Relaxed structures: Mg2Cd2SeTe3

The amount of Sb in Mg2Cd2SeTe3 was varied, by putting it in place of one Te atom (site 1 of 2) in cells of 48, 32 and 16 atoms. In each cell the atoms and the lattice relaxed.

Sb substituting for Te (site 1 of 2) in Mg2Cd2SeTe3 (C2), 5.56% Sb, spin-polarized, relaxed in r2SCAN:
48
Lattice="7.2042 9.5407 -0.0326 -7.1704 9.5153 -0.0731 -5.705 -0.0732 11.418" pbc="T T T"
Se -0.083 0.761 0.01
Se 0.045 7.098 -0.033
Mg -2.007 5.661 0.613
Mg -1.884 11.898 0.617
Mg 5.124 8.825 0.656
Te -4.213 13.37 1.207
Te -4.29 7.094 1.332
Te 2.889 10.335 1.325
Cd -6.453 11.811 1.992
Cd 0.738 14.986 2.008
Cd 0.767 8.622 2.057
Te -1.423 4.009 2.807
Te -1.395 10.296 2.835
Te -1.411 16.684 2.761
Cd -3.52 14.924 3.497
Cd -3.575 2.326 3.611
Cd -3.574 8.62 3.59
Te 1.469 7.063 4.292
Te -5.749 10.286 4.262
Te 1.432 13.5 4.302
Mg -0.814 5.617 5.013
Mg -7.999 8.793 4.985
Mg -0.782 11.959 5.008
Se -2.873 0.729 5.649
Se -2.816 13.425 5.625
Se -2.853 7.068 5.671
Mg 2.348 8.773 6.322
Mg -4.859 11.979 6.293
Mg -4.91 5.663 6.378
Te 0.092 10.252 7.027
Te -7.131 13.434 6.968
Te -7.148 7.199 7.121
Cd -2.085 8.603 7.743
Cd -9.284 11.722 7.715
Cd -2.098 15.001 7.7
Te -4.278 3.962 8.503
Te -4.207 10.342 8.48
Te -4.273 16.655 8.471
Cd -6.41 14.932 9.234
Cd -6.396 2.255 9.315
Cd -6.349 8.757 9.422
Sb -8.728 10.182 9.933
Te -1.418 7.07 10.019
Te -1.378 13.456 9.954
Mg -3.648 5.546 10.705
Mg -3.607 11.957 10.677
Mg -10.947 8.722 10.753
Se -5.666 13.375 11.322

Sb substituting for Te (site 1 of 2) in Mg2Cd2SeTe3 (C2), 5.56% Sb, spin-polarized, relaxed in PBEsol:
48
Lattice="7.1573 9.4554 -0.0381 -7.1377 9.4409 -0.0644 -5.6845 -0.0669 11.3447" pbc="T T T"
Se -0.093 0.788 0.014
Mg -1.993 5.624 0.603
Mg 5.083 8.752 0.648
Mg -1.893 11.781 0.614
Te -4.206 13.262 1.222
Te -4.277 7.032 1.336
Te 2.847 10.241 1.322
Cd 0.745 8.544 2.044
Cd -6.426 11.728 1.994
Cd 0.719 14.857 1.994
Te -1.414 16.53 2.741
Te -1.42 3.969 2.787
Te -1.397 10.191 2.83
Cd -3.513 14.806 3.476
Cd -3.56 2.315 3.573
Cd -3.567 8.549 3.568
Te -5.721 10.202 4.228
Te 1.459 6.997 4.253
Te 1.419 13.381 4.259
Mg -0.819 5.571 4.987
Mg -7.965 8.725 4.958
Mg -0.792 11.862 4.984
Se -2.859 0.75 5.602
Se -2.846 7.03 5.636
Se -2.813 13.341 5.592
Mg -4.886 5.614 6.341
Mg 2.331 8.701 6.278
Mg -4.842 11.885 6.258
Te -7.114 13.316 6.948
Te 0.076 10.158 6.993
Te -7.122 7.13 7.081
Cd -2.088 8.534 7.697
Cd -9.246 11.611 7.673
Cd -2.105 14.882 7.657
Te -4.254 3.906 8.449
Te -4.202 10.236 8.422
Te -4.259 16.515 8.429
Cd -6.388 14.819 9.179
Cd -6.373 2.247 9.251
Cd -6.355 8.698 9.342
Te -1.414 7.008 9.94
Sb -8.689 10.101 9.879
Te -1.386 13.34 9.876
Mg -3.643 5.504 10.638
Mg -3.616 11.861 10.604
Mg -10.912 8.678 10.709
Se -5.642 7 11.297
Se -5.664 13.287 11.25

Sb substituting for Te (site 1 of 2) in Mg2Cd2SeTe3 (C2), 8.33% Sb, spin-polarized, relaxed in r2SCAN:
32
Lattice="-2.8446 -6.36 5.6932 2.8162 -6.3024 -5.6431 8.8089 -0.0257 11.4798" pbc="T T T"
Te 4.282 -5.536 -1.302
Mg 2.032 -7.035 -0.614
Te 2.933 -8.735 1.439
Te 2.904 -2.39 1.396
Cd 0.719 -10.382 2.123
Cd 0.714 -4.093 2.138
Te 5.819 -5.498 2.899
Cd 3.654 -0.876 3.653
Cd 3.64 -7.124 3.751
Sb 1.397 -5.562 4.394
Mg -0.876 -7.072 5.036
Mg 6.451 -3.874 5.089
Mg 6.446 -10.209 5.157
Se 4.433 -2.401 5.74
Se 4.392 -8.77 5.764
Mg 2.343 -10.207 6.413
Mg 2.466 -3.902 6.431
Mg 9.552 -7.034 6.48
Te 7.287 -5.564 7.137
Cd 5.123 -7.233 7.844
Cd 5.183 -0.866 7.821
Te 2.981 -5.543 8.628
Te 10.198 -8.658 8.665
Cd 8.054 -4.07 9.401
Cd 8.068 -10.36 9.453
Te 5.856 -8.739 10.111
Te 5.869 -2.412 10.08
Se 8.736 -11.933 11.534
Se 8.796 -5.608 11.478
Mg 6.772 -7.069 12.14
Te 4.526 -5.58 12.836
Te 7.355 -8.732 14.322

Sb substituting for Te (site 1 of 2) in Mg2Cd2SeTe3 (C2), 8.33% Sb, spin-polarized, relaxed in PBEsol:
32
Lattice="-2.8174 -6.2801 5.6215 2.817 -6.2829 -5.6249 8.7624 0.0033 11.386" pbc="T T T"
Te 1.413 -8.601 -2.823
Te 4.283 -5.512 -1.323
Mg 2.034 -6.989 -0.632
Te 2.939 -8.659 1.41
Te 2.888 -2.37 1.388
Cd 0.751 -10.283 2.063
Cd 0.705 -4.066 2.104
Te 5.807 -5.475 2.85
Cd 3.634 -0.854 3.62
Cd 3.631 -7.067 3.674
Sb 1.441 -5.519 4.343
Mg -0.876 -6.977 4.947
Mg 6.411 -3.839 5.028
Mg 6.431 -10.124 5.075
Se 4.396 -8.667 5.679
Se 4.414 -2.348 5.686
Mg 2.352 -10.102 6.313
Mg 9.515 -6.974 6.395
Mg 2.435 -3.841 6.363
Te 7.257 -5.516 7.067
Cd 5.101 -7.157 7.75
Cd 5.152 -0.836 7.751
Te 2.982 -5.486 8.539
Cd 8.039 -10.252 9.326
Cd 8.012 -4.012 9.292
Te 5.85 -8.649 9.985
Te 5.855 -2.369 9.978
Se 8.718 -11.781 11.397
Se 8.768 -5.511 11.359
Mg 6.753 -6.979 12.006
Te 4.518 -5.501 12.725
Te 7.344 -8.64 14.17

Sb substituting for Te (site 1 of 2) in Mg2Cd2SeTe3 (C2), 16.7% Sb, relaxed in r2SCAN:
16
Lattice="4.5119 3.1648 5.7988 7.3388 -3.1548 0.1229 2.7829 6.2005 -5.5647" pbc="T T T"
Te 5.764 3.863 -4.165
Te 8.752 0.775 -2.673
Cd 6.525 5.365 -1.889
Sb 4.336 0.743 -1.209
Te 11.674 3.848 -1.081
Mg 9.392 2.374 -0.46
Se 7.314 -2.395 0.131
Se 7.357 3.849 0.167
Mg 5.315 2.42 0.81
Mg 12.553 5.541 0.953
Te 10.352 0.747 1.594
Cd 8.127 -0.882 2.202
Cd 8.043 5.318 2.311
Te 5.952 0.786 2.977
Cd 11.028 2.352 3.876
Mg 6.481 2.472 5.125

Sb substituting for Te (site 1 of 2) in Mg2Cd2SeTe3 (C2), 16.7% Sb, relaxed in PBEsol:
16
Lattice="4.4985 3.1396 5.7534 7.3134 -3.1351 0.1279 2.7598 6.1419 -5.5044" pbc="T T T"
Te 5.721 3.818 -4.109
Te 8.715 0.744 -2.641
Cd 6.492 5.312 -1.87
Sb 4.325 0.725 -1.2
Te 11.632 3.792 -1.059
Mg 9.347 2.341 -0.439
Se 7.287 -2.355 0.14
Se 7.329 3.834 0.176
Mg 5.296 2.398 0.807
Mg 12.495 5.492 0.961
Te 10.313 0.726 1.608
Cd 8.103 -0.881 2.201
Cd 8.006 5.272 2.307
Te 5.937 0.758 2.956
Cd 10.992 2.326 3.852
Mg 6.453 2.457 5.085
